Relaxed structures: C4H6N4O4

Hydrostatic pressure was applied to C4H6N4O4. The atoms and the lattice relaxed at each pressure.

C4H6N4O4 (R-3), relaxed in r2SCAN+D3(BJ) (our DFT code) (doubtful: two programs disagree under rVV10):
{"group": "R-3", "cell": {"a": 23.032, "c": 6.316}, "sites": [["C", "18f", 0.0109, 0.4711, 0.2887], ["C", "18f", 0.0176, 0.906, 0.7359], ["C", "18f", 0.028, 0.2027, 0.2434], ["C", "18f", 0.0585, 0.2699, 0.7154], ["H", "18f", 0.0013, 0.7287, 0.7849], ["H", "18f", 0.0232, 0.7415, 0.1665], ["H", "18f", 0.0316, 0.4486, 0.8529], ["H", "18f", 0.0419, 0.0977, 0.724], ["H", "18f", 0.0761, 0.8572, 0.6988], ["H", "18f", 0.0919, 0.8762, 0.1889], ["N", "18f", 0.0308, 0.8543, 0.7293], ["N", "18f", 0.0385, 0.2652, 0.2453], ["N", "18f", 0.0459, 0.116, 0.236], ["N", "18f", 0.0742, 0.1843, 0.2249], ["O", "18f", 0.0209, 0.2956, 0.7702], ["O", "18f", 0.0291, 0.5318, 0.2701], ["O", "18f", 0.043, 0.2116, 0.737], ["O", "18f", 0.0456, 0.5778, 0.7588]]}

C4H6N4O4 (R-3), relaxed in rVV10 (our DFT code) (doubtful: two programs disagree under rVV10):
{"group": "R-3", "cell": {"a": 23.164, "c": 6.364}, "sites": [["C", "18f", 0.0111, 0.4716, 0.2875], ["C", "18f", 0.0177, 0.9066, 0.7358], ["C", "18f", 0.0278, 0.2022, 0.2432], ["C", "18f", 0.0587, 0.2698, 0.7133], ["H", "18f", 0.0019, 0.729, 0.7848], ["H", "18f", 0.023, 0.7413, 0.1664], ["H", "18f", 0.0316, 0.4482, 0.8522], ["H", "18f", 0.0411, 0.097, 0.7242], ["H", "18f", 0.0764, 0.8577, 0.6965], ["H", "18f", 0.0918, 0.876, 0.1877], ["N", "18f", 0.0311, 0.855, 0.7288], ["N", "18f", 0.0381, 0.2649, 0.2454], ["N", "18f", 0.046, 0.1154, 0.2352], ["N", "18f", 0.0743, 0.184, 0.2239], ["O", "18f", 0.0213, 0.2961, 0.7711], ["O", "18f", 0.0294, 0.5326, 0.2693], ["O", "18f", 0.0424, 0.211, 0.733], ["O", "18f", 0.0458, 0.5773, 0.7602]]}

C4H6N4O4 (R-3), relaxed in SCAN+rVV10 (VASP):
{"group": "R-3", "cell": {"a": 22.946, "c": 6.139}, "sites": [["C", "18f", 0.0107, 0.471, 0.2884], ["C", "18f", 0.0174, 0.9065, 0.7358], ["C", "18f", 0.0281, 0.2024, 0.2457], ["C", "18f", 0.059, 0.2702, 0.7165], ["H", "18f", 0.0017, 0.7287, 0.78], ["H", "18f", 0.0239, 0.742, 0.1634], ["H", "18f", 0.0313, 0.4484, 0.8542], ["H", "18f", 0.0411, 0.0969, 0.7256], ["H", "18f", 0.0765, 0.8579, 0.6982], ["H", "18f", 0.0916, 0.8753, 0.1908], ["N", "18f", 0.0308, 0.8548, 0.7281], ["N", "18f", 0.0384, 0.265, 0.2482], ["N", "18f", 0.0465, 0.1156, 0.2368], ["N", "18f", 0.0749, 0.1845, 0.2278], ["O", "18f", 0.0209, 0.2956, 0.7721], ["O", "18f", 0.0285, 0.5319, 0.2683], ["O", "18f", 0.0438, 0.2115, 0.7398], ["O", "18f", 0.0462, 0.5783, 0.7595]]}

C4H6N4O4 (R-3), relaxed in r2SCAN+D4 (our DFT code):
{"group": "R-3", "cell": {"a": 23.039, "c": 6.337}, "sites": [["C", "18f", 0.0108, 0.4711, 0.289], ["C", "18f", 0.0175, 0.9057, 0.7355], ["C", "18f", 0.028, 0.2027, 0.2437], ["C", "18f", 0.0586, 0.27, 0.7158], ["H", "18f", 0.0012, 0.7286, 0.7846], ["H", "18f", 0.023, 0.7414, 0.1662], ["H", "18f", 0.0316, 0.4486, 0.853], ["H", "18f", 0.0422, 0.0979, 0.7235], ["H", "18f", 0.0761, 0.8571, 0.6985], ["H", "18f", 0.092, 0.8762, 0.189], ["N", "18f", 0.0308, 0.8542, 0.7288], ["N", "18f", 0.0385, 0.2652, 0.2454], ["N", "18f", 0.046, 0.1161, 0.2361], ["N", "18f", 0.0742, 0.1844, 0.2251], ["O", "18f", 0.021, 0.2957, 0.7706], ["O", "18f", 0.029, 0.5317, 0.2705], ["O", "18f", 0.0431, 0.2117, 0.7371], ["O", "18f", 0.0456, 0.5779, 0.7587]]}

C4H6N4O4 (R-3), relaxed in HSE06+D3(BJ) (our DFT code):
{"group": "R-3", "cell": {"a": 22.965, "c": 6.598}, "sites": [["C", "18f", 0.0108, 0.471, 0.2886], ["C", "18f", 0.0174, 0.9052, 0.7334], ["C", "18f", 0.0283, 0.2033, 0.2413], ["C", "18f", 0.0586, 0.2702, 0.7128], ["H", "18f", 0.0007, 0.7277, 0.7879], ["H", "18f", 0.0223, 0.741, 0.1694], ["H", "18f", 0.0311, 0.4486, 0.8485], ["H", "18f", 0.0426, 0.0983, 0.719], ["H", "18f", 0.0755, 0.856, 0.6965], ["H", "18f", 0.0921, 0.8763, 0.186], ["N", "18f", 0.0304, 0.8534, 0.7281], ["N", "18f", 0.0391, 0.2659, 0.2398], ["N", "18f", 0.0458, 0.1165, 0.236], ["N", "18f", 0.0741, 0.1845, 0.2213], ["O", "18f", 0.0215, 0.2958, 0.7701], ["O", "18f", 0.0288, 0.5316, 0.2747], ["O", "18f", 0.0428, 0.2118, 0.7293], ["O", "18f", 0.0449, 0.5777, 0.7619]]}

C4H6N4O4 (R-3), relaxed in PBEsol+D3 (SIESTA):
{"group": "R-3", "cell": {"a": 22.713, "c": 6.109}, "sites": [["C", "18f", 0.0107, 0.4704, 0.2896], ["C", "18f", 0.019, 0.9082, 0.7335], ["C", "18f", 0.0288, 0.2036, 0.2555], ["C", "18f", 0.0575, 0.2698, 0.7257], ["H", "18f", 0.0004, 0.7242, 0.7693], ["H", "18f", 0.0262, 0.7442, 0.1386], ["H", "18f", 0.0279, 0.4488, 0.8613], ["H", "18f", 0.0363, 0.0955, 0.728], ["H", "18f", 0.0789, 0.857, 0.6801], ["H", "18f", 0.0903, 0.8724, 0.1839], ["N", "18f", 0.0319, 0.8549, 0.717], ["N", "18f", 0.0407, 0.2684, 0.2652], ["N", "18f", 0.0469, 0.1145, 0.2331], ["N", "18f", 0.0761, 0.1844, 0.2293], ["O", "18f", 0.0214, 0.2971, 0.7971], ["O", "18f", 0.0297, 0.5326, 0.2597], ["O", "18f", 0.041, 0.2092, 0.7414], ["O", "18f", 0.0486, 0.5799, 0.7524]]}

C4H6N4O4 (R-3), at 2 GPa, relaxed in r2SCAN+D3(BJ) (our DFT code) (doubtful: two programs disagree under rVV10):
{"group": "R-3", "cell": {"a": 22.779, "c": 5.974}, "sites": [["C", "18f", 0.012, 0.4722, 0.2873], ["C", "18f", 0.0176, 0.9083, 0.7373], ["C", "18f", 0.0281, 0.2014, 0.2456], ["C", "18f", 0.0576, 0.2687, 0.7163], ["H", "18f", 0.0025, 0.7298, 0.7807], ["H", "18f", 0.0251, 0.7424, 0.1641], ["H", "18f", 0.0314, 0.4482, 0.8547], ["H", "18f", 0.0389, 0.095, 0.7281], ["H", "18f", 0.0771, 0.8593, 0.6982], ["H", "18f", 0.0902, 0.8747, 0.1917], ["N", "18f", 0.0312, 0.8563, 0.7295], ["N", "18f", 0.038, 0.2644, 0.2499], ["N", "18f", 0.0468, 0.1145, 0.2362], ["N", "18f", 0.0752, 0.1834, 0.2284], ["O", "18f", 0.0199, 0.2952, 0.7697], ["O", "18f", 0.0308, 0.5335, 0.2633], ["O", "18f", 0.0416, 0.2097, 0.7421], ["O", "18f", 0.0459, 0.5771, 0.7561]]}

C4H6N4O4 (R-3), at 2 GPa, relaxed in rVV10 (our DFT code) (doubtful: two programs disagree under rVV10):
{"group": "R-3", "cell": {"a": 22.923, "c": 6.02}, "sites": [["C", "18f", 0.0124, 0.4728, 0.2861], ["C", "18f", 0.0177, 0.9087, 0.7377], ["C", "18f", 0.0278, 0.2011, 0.2436], ["C", "18f", 0.0577, 0.2684, 0.7137], ["H", "18f", 0.0031, 0.73, 0.7821], ["H", "18f", 0.025, 0.7423, 0.1649], ["H", "18f", 0.0314, 0.4478, 0.8528], ["H", "18f", 0.0384, 0.0945, 0.7282], ["H", "18f", 0.0772, 0.8597, 0.6966], ["H", "18f", 0.0902, 0.8745, 0.1893], ["N", "18f", 0.0315, 0.8568, 0.7305], ["N", "18f", 0.0376, 0.2641, 0.2482], ["N", "18f", 0.0469, 0.114, 0.235], ["N", "18f", 0.0752, 0.1832, 0.2261], ["O", "18f", 0.0201, 0.2955, 0.7696], ["O", "18f", 0.0313, 0.5344, 0.2629], ["O", "18f", 0.0409, 0.2089, 0.738], ["O", "18f", 0.0458, 0.5765, 0.7576]]}

C4H6N4O4 (R-3), at 2 GPa, relaxed in SCAN+rVV10 (VASP):
{"group": "R-3", "cell": {"a": 22.712, "c": 5.868}, "sites": [["C", "18f", 0.012, 0.4721, 0.2877], ["C", "18f", 0.0175, 0.9081, 0.7379], ["C", "18f", 0.0284, 0.2018, 0.2471], ["C", "18f", 0.0579, 0.2689, 0.7175], ["H", "18f", 0.0024, 0.7291, 0.7757], ["H", "18f", 0.0255, 0.7426, 0.16], ["H", "18f", 0.0306, 0.448, 0.8562], ["H", "18f", 0.0388, 0.095, 0.7299], ["H", "18f", 0.0771, 0.8591, 0.6972], ["H", "18f", 0.0902, 0.8739, 0.1919], ["N", "18f", 0.0311, 0.8561, 0.7289], ["N", "18f", 0.0384, 0.2648, 0.2526], ["N", "18f", 0.0472, 0.1145, 0.2361], ["N", "18f", 0.0758, 0.184, 0.23], ["O", "18f", 0.02, 0.2952, 0.7727], ["O", "18f", 0.0306, 0.5336, 0.2621], ["O", "18f", 0.042, 0.2095, 0.7439], ["O", "18f", 0.0462, 0.5775, 0.7557]]}

C4H6N4O4 (R-3), at 2 GPa, relaxed in r2SCAN+D4 (our DFT code):
{"group": "R-3", "cell": {"a": 22.783, "c": 5.986}, "sites": [["C", "18f", 0.0118, 0.4721, 0.2877], ["C", "18f", 0.0175, 0.908, 0.737], ["C", "18f", 0.0281, 0.2015, 0.2465], ["C", "18f", 0.0578, 0.2689, 0.7173], ["H", "18f", 0.0024, 0.7298, 0.7792], ["H", "18f", 0.0248, 0.7423, 0.1626], ["H", "18f", 0.0314, 0.4483, 0.856], ["H", "18f", 0.0391, 0.0951, 0.7279], ["H", "18f", 0.077, 0.8592, 0.6972], ["H", "18f", 0.0904, 0.8747, 0.1914], ["N", "18f", 0.0312, 0.8562, 0.7285], ["N", "18f", 0.0381, 0.2644, 0.2512], ["N", "18f", 0.0468, 0.1146, 0.2361], ["N", "18f", 0.0752, 0.1835, 0.2287], ["O", "18f", 0.0201, 0.2953, 0.7714], ["O", "18f", 0.0306, 0.5333, 0.2629], ["O", "18f", 0.0419, 0.2099, 0.7426], ["O", "18f", 0.046, 0.5773, 0.7554]]}

C4H6N4O4 (R-3), at 2 GPa, relaxed in HSE06+D3(BJ) (our DFT code):
{"group": "R-3", "cell": {"a": 22.732, "c": 6.12}, "sites": [["C", "18f", 0.0114, 0.472, 0.2869], ["C", "18f", 0.0175, 0.908, 0.7362], ["C", "18f", 0.0281, 0.2016, 0.2456], ["C", "18f", 0.0582, 0.2694, 0.7154], ["H", "18f", 0.0022, 0.7295, 0.7804], ["H", "18f", 0.0241, 0.7418, 0.166], ["H", "18f", 0.0314, 0.4484, 0.8542], ["H", "18f", 0.039, 0.095, 0.726], ["H", "18f", 0.0768, 0.859, 0.6957], ["H", "18f", 0.0906, 0.8749, 0.1892], ["N", "18f", 0.031, 0.856, 0.7275], ["N", "18f", 0.0383, 0.2645, 0.2487], ["N", "18f", 0.0467, 0.1148, 0.2351], ["N", "18f", 0.0749, 0.1834, 0.2258], ["O", "18f", 0.0206, 0.2955, 0.7702], ["O", "18f", 0.0301, 0.5331, 0.2665], ["O", "18f", 0.0425, 0.2106, 0.7386], ["O", "18f", 0.0458, 0.5771, 0.7597]]}

C4H6N4O4 (R-3), at 4 GPa, relaxed in r2SCAN+D3(BJ) (our DFT code):
{"group": "R-3", "cell": {"a": 22.575, "c": 5.777}, "sites": [["C", "18f", 0.0123, 0.4727, 0.2876], ["C", "18f", 0.0176, 0.9096, 0.7377], ["C", "18f", 0.0282, 0.201, 0.2492], ["C", "18f", 0.0574, 0.2682, 0.7194], ["H", "18f", 0.0033, 0.7301, 0.7735], ["H", "18f", 0.0258, 0.7428, 0.1578], ["H", "18f", 0.0309, 0.4477, 0.8581], ["H", "18f", 0.0371, 0.0934, 0.7308], ["H", "18f", 0.0777, 0.8605, 0.6955], ["H", "18f", 0.0893, 0.8736, 0.1931], ["N", "18f", 0.0315, 0.8574, 0.7275], ["N", "18f", 0.0378, 0.2643, 0.2561], ["N", "18f", 0.0475, 0.1137, 0.2362], ["N", "18f", 0.0759, 0.1832, 0.2318], ["O", "18f", 0.0197, 0.2953, 0.7742], ["O", "18f", 0.0315, 0.5343, 0.2572], ["O", "18f", 0.041, 0.2086, 0.7471], ["O", "18f", 0.0465, 0.577, 0.7515]]}

C4H6N4O4 (R-3), at 4 GPa, relaxed in rVV10 (our DFT code):
{"group": "R-3", "cell": {"a": 22.721, "c": 5.82}, "sites": [["C", "18f", 0.0126, 0.4732, 0.287], ["C", "18f", 0.0177, 0.91, 0.7377], ["C", "18f", 0.028, 0.2007, 0.2485], ["C", "18f", 0.0575, 0.268, 0.7181], ["H", "18f", 0.0038, 0.7303, 0.7732], ["H", "18f", 0.0256, 0.7426, 0.1571], ["H", "18f", 0.0308, 0.4473, 0.8576], ["H", "18f", 0.0366, 0.093, 0.7307], ["H", "18f", 0.0778, 0.8607, 0.6929], ["H", "18f", 0.0893, 0.8735, 0.1908], ["N", "18f", 0.0317, 0.8578, 0.7272], ["N", "18f", 0.0375, 0.2641, 0.2559], ["N", "18f", 0.0475, 0.1133, 0.2351], ["N", "18f", 0.076, 0.183, 0.2304], ["O", "18f", 0.02, 0.2956, 0.7754], ["O", "18f", 0.032, 0.5351, 0.2562], ["O", "18f", 0.0405, 0.2081, 0.7448], ["O", "18f", 0.0466, 0.5766, 0.7516]]}

C4H6N4O4 (R-3), at 4 GPa, relaxed in SCAN+rVV10 (VASP):
{"group": "R-3", "cell": {"a": 22.503, "c": 5.699}, "sites": [["C", "18f", 0.0124, 0.4727, 0.2887], ["C", "18f", 0.0177, 0.9097, 0.7382], ["C", "18f", 0.0286, 0.2011, 0.2521], ["C", "18f", 0.0577, 0.2684, 0.7222], ["H", "18f", 0.003, 0.7295, 0.7665], ["H", "18f", 0.026, 0.7429, 0.1517], ["H", "18f", 0.0302, 0.4477, 0.8612], ["H", "18f", 0.0368, 0.0935, 0.7326], ["H", "18f", 0.0777, 0.86, 0.6933], ["H", "18f", 0.0889, 0.8728, 0.1933], ["N", "18f", 0.0314, 0.8572, 0.726], ["N", "18f", 0.0384, 0.2646, 0.2607], ["N", "18f", 0.0475, 0.1133, 0.236], ["N", "18f", 0.0765, 0.1834, 0.2342], ["O", "18f", 0.02, 0.2955, 0.7796], ["O", "18f", 0.0316, 0.5345, 0.2557], ["O", "18f", 0.0412, 0.2083, 0.7504], ["O", "18f", 0.0468, 0.5774, 0.7497]]}

C4H6N4O4 (R-3), at 4 GPa, relaxed in r2SCAN+D4 (our DFT code):
{"group": "R-3", "cell": {"a": 22.577, "c": 5.786}, "sites": [["C", "18f", 0.0123, 0.4726, 0.2878], ["C", "18f", 0.0176, 0.9094, 0.7376], ["C", "18f", 0.0282, 0.201, 0.2495], ["C", "18f", 0.0574, 0.2683, 0.7198], ["H", "18f", 0.0032, 0.7301, 0.7729], ["H", "18f", 0.0257, 0.7428, 0.1572], ["H", "18f", 0.0309, 0.4477, 0.8588], ["H", "18f", 0.0373, 0.0935, 0.7306], ["H", "18f", 0.0776, 0.8603, 0.6949], ["H", "18f", 0.0894, 0.8736, 0.1927], ["N", "18f", 0.0314, 0.8573, 0.7271], ["N", "18f", 0.0379, 0.2643, 0.2565], ["N", "18f", 0.0475, 0.1138, 0.236], ["N", "18f", 0.0759, 0.1832, 0.2317], ["O", "18f", 0.0197, 0.2953, 0.7749], ["O", "18f", 0.0315, 0.5342, 0.2572], ["O", "18f", 0.041, 0.2087, 0.747], ["O", "18f", 0.0465, 0.5771, 0.7511]]}

C4H6N4O4 (R-3), at 4 GPa, relaxed in HSE06+D3(BJ) (our DFT code):
{"group": "R-3", "cell": {"a": 22.538, "c": 5.877}, "sites": [["C", "18f", 0.0119, 0.4726, 0.2866], ["C", "18f", 0.0176, 0.9095, 0.7372], ["C", "18f", 0.0281, 0.201, 0.248], ["C", "18f", 0.0578, 0.2687, 0.7173], ["H", "18f", 0.0031, 0.73, 0.7756], ["H", "18f", 0.0252, 0.7423, 0.1622], ["H", "18f", 0.031, 0.4479, 0.8564], ["H", "18f", 0.037, 0.0933, 0.7292], ["H", "18f", 0.0775, 0.8603, 0.6947], ["H", "18f", 0.0896, 0.8739, 0.191], ["N", "18f", 0.0313, 0.8573, 0.7269], ["N", "18f", 0.038, 0.2643, 0.2535], ["N", "18f", 0.0473, 0.1139, 0.2352], ["N", "18f", 0.0756, 0.183, 0.2287], ["O", "18f", 0.0201, 0.2954, 0.7719], ["O", "18f", 0.031, 0.5342, 0.2615], ["O", "18f", 0.0417, 0.2094, 0.7434], ["O", "18f", 0.0462, 0.5769, 0.7567]]}

C4H6N4O4 (R-3), at 6 GPa, relaxed in r2SCAN+D3(BJ) (our DFT code):
{"group": "R-3", "cell": {"a": 22.406, "c": 5.636}, "sites": [["C", "18f", 0.0129, 0.4732, 0.2876], ["C", "18f", 0.0177, 0.9105, 0.7385], ["C", "18f", 0.0283, 0.2008, 0.2501], ["C", "18f", 0.0568, 0.2675, 0.7201], ["H", "18f", 0.0039, 0.7302, 0.7699], ["H", "18f", 0.0267, 0.7432, 0.1549], ["H", "18f", 0.0303, 0.4472, 0.8587], ["H", "18f", 0.0357, 0.0923, 0.7326], ["H", "18f", 0.0781, 0.8611, 0.6944], ["H", "18f", 0.0886, 0.8726, 0.1935], ["N", "18f", 0.0317, 0.8581, 0.7276], ["N", "18f", 0.0378, 0.2644, 0.2586], ["N", "18f", 0.0479, 0.1131, 0.236], ["N", "18f", 0.0765, 0.183, 0.2332], ["O", "18f", 0.0193, 0.2952, 0.7753], ["O", "18f", 0.0324, 0.5352, 0.2532], ["O", "18f", 0.0399, 0.2074, 0.7487], ["O", "18f", 0.0467, 0.5767, 0.748]]}

C4H6N4O4 (R-3), at 6 GPa, relaxed in rVV10 (our DFT code):
{"group": "R-3", "cell": {"a": 22.559, "c": 5.676}, "sites": [["C", "18f", 0.0133, 0.4737, 0.2865], ["C", "18f", 0.0178, 0.9109, 0.7384], ["C", "18f", 0.028, 0.2004, 0.2483], ["C", "18f", 0.0568, 0.2672, 0.7175], ["H", "18f", 0.0045, 0.7305, 0.7721], ["H", "18f", 0.0267, 0.7431, 0.1564], ["H", "18f", 0.0303, 0.4468, 0.8566], ["H", "18f", 0.0353, 0.0919, 0.7321], ["H", "18f", 0.0783, 0.8614, 0.6929], ["H", "18f", 0.0886, 0.8726, 0.1916], ["N", "18f", 0.0319, 0.8585, 0.7284], ["N", "18f", 0.0373, 0.2641, 0.2564], ["N", "18f", 0.0479, 0.1127, 0.2356], ["N", "18f", 0.0765, 0.1828, 0.2317], ["O", "18f", 0.0193, 0.2954, 0.7743], ["O", "18f", 0.0329, 0.536, 0.2528], ["O", "18f", 0.0393, 0.2067, 0.7458], ["O", "18f", 0.0466, 0.5762, 0.7491]]}

C4H6N4O4 (R-3), at 6 GPa, relaxed in SCAN+rVV10 (VASP):
{"group": "R-3", "cell": {"a": 22.347, "c": 5.572}, "sites": [["C", "18f", 0.0129, 0.4731, 0.2883], ["C", "18f", 0.018, 0.9106, 0.7387], ["C", "18f", 0.0287, 0.2008, 0.2521], ["C", "18f", 0.0572, 0.2678, 0.7218], ["H", "18f", 0.0035, 0.7296, 0.7646], ["H", "18f", 0.0268, 0.7431, 0.1504], ["H", "18f", 0.0298, 0.4474, 0.8605], ["H", "18f", 0.0354, 0.0926, 0.7339], ["H", "18f", 0.0781, 0.8605, 0.6926], ["H", "18f", 0.088, 0.8721, 0.1934], ["N", "18f", 0.0317, 0.8579, 0.7265], ["N", "18f", 0.0383, 0.2646, 0.2616], ["N", "18f", 0.0478, 0.1126, 0.2359], ["N", "18f", 0.0769, 0.183, 0.235], ["O", "18f", 0.0195, 0.2955, 0.7794], ["O", "18f", 0.0323, 0.5354, 0.2523], ["O", "18f", 0.0402, 0.2072, 0.7512], ["O", "18f", 0.047, 0.5771, 0.7473]]}

C4H6N4O4 (R-3), at 6 GPa, relaxed in r2SCAN+D4 (our DFT code):
{"group": "R-3", "cell": {"a": 22.407, "c": 5.644}, "sites": [["C", "18f", 0.0128, 0.4732, 0.2878], ["C", "18f", 0.0176, 0.9103, 0.7382], ["C", "18f", 0.0283, 0.2007, 0.2506], ["C", "18f", 0.0569, 0.2676, 0.7206], ["H", "18f", 0.0038, 0.7302, 0.7694], ["H", "18f", 0.0266, 0.7432, 0.1541], ["H", "18f", 0.0303, 0.4472, 0.8595], ["H", "18f", 0.0359, 0.0924, 0.7323], ["H", "18f", 0.0781, 0.861, 0.6936], ["H", "18f", 0.0887, 0.8727, 0.1932], ["N", "18f", 0.0317, 0.858, 0.727], ["N", "18f", 0.0378, 0.2644, 0.2592], ["N", "18f", 0.048, 0.1132, 0.2359], ["N", "18f", 0.0765, 0.1831, 0.2333], ["O", "18f", 0.0193, 0.2952, 0.7763], ["O", "18f", 0.0324, 0.5351, 0.2529], ["O", "18f", 0.04, 0.2074, 0.749], ["O", "18f", 0.0467, 0.5768, 0.7476]]}

C4H6N4O4 (R-3), at 6 GPa, relaxed in HSE06+D3(BJ) (our DFT code):
{"group": "R-3", "cell": {"a": 22.373, "c": 5.711}, "sites": [["C", "18f", 0.0123, 0.4731, 0.2865], ["C", "18f", 0.0177, 0.9105, 0.7378], ["C", "18f", 0.0282, 0.2006, 0.2494], ["C", "18f", 0.0573, 0.2681, 0.7182], ["H", "18f", 0.0039, 0.7303, 0.7727], ["H", "18f", 0.0261, 0.7427, 0.1595], ["H", "18f", 0.0305, 0.4473, 0.8573], ["H", "18f", 0.0356, 0.0922, 0.7312], ["H", "18f", 0.0781, 0.8611, 0.6938], ["H", "18f", 0.089, 0.873, 0.1919], ["N", "18f", 0.0316, 0.8581, 0.7269], ["N", "18f", 0.0377, 0.2642, 0.2565], ["N", "18f", 0.0477, 0.1133, 0.2354], ["N", "18f", 0.0761, 0.1828, 0.2309], ["O", "18f", 0.0197, 0.2954, 0.7729], ["O", "18f", 0.0317, 0.535, 0.2575], ["O", "18f", 0.0408, 0.2083, 0.7462], ["O", "18f", 0.0465, 0.5767, 0.7536]]}

C4H6N4O4 (R-3), at 6 GPa, relaxed in PBEsol+D3 (SIESTA):
{"group": "R-3", "cell": {"a": 22.17, "c": 5.525}, "sites": [["C", "18f", 0.0127, 0.4727, 0.2902], ["C", "18f", 0.019, 0.9117, 0.7363], ["C", "18f", 0.0293, 0.2023, 0.2641], ["C", "18f", 0.0565, 0.2675, 0.733], ["H", "18f", 0.0023, 0.7249, 0.7484], ["H", "18f", 0.0262, 0.4474, 0.8701], ["H", "18f", 0.0281, 0.745, 0.1235], ["H", "18f", 0.0312, 0.0911, 0.7368], ["H", "18f", 0.0802, 0.8594, 0.6711], ["H", "18f", 0.0882, 0.8692, 0.183], ["N", "18f", 0.0324, 0.8577, 0.7131], ["N", "18f", 0.0405, 0.2682, 0.2837], ["N", "18f", 0.0487, 0.1127, 0.231], ["N", "18f", 0.0784, 0.1838, 0.237], ["O", "18f", 0.0205, 0.297, 0.8062], ["O", "18f", 0.0328, 0.5358, 0.2423], ["O", "18f", 0.0385, 0.2053, 0.7579], ["O", "18f", 0.0492, 0.5784, 0.7371]]}
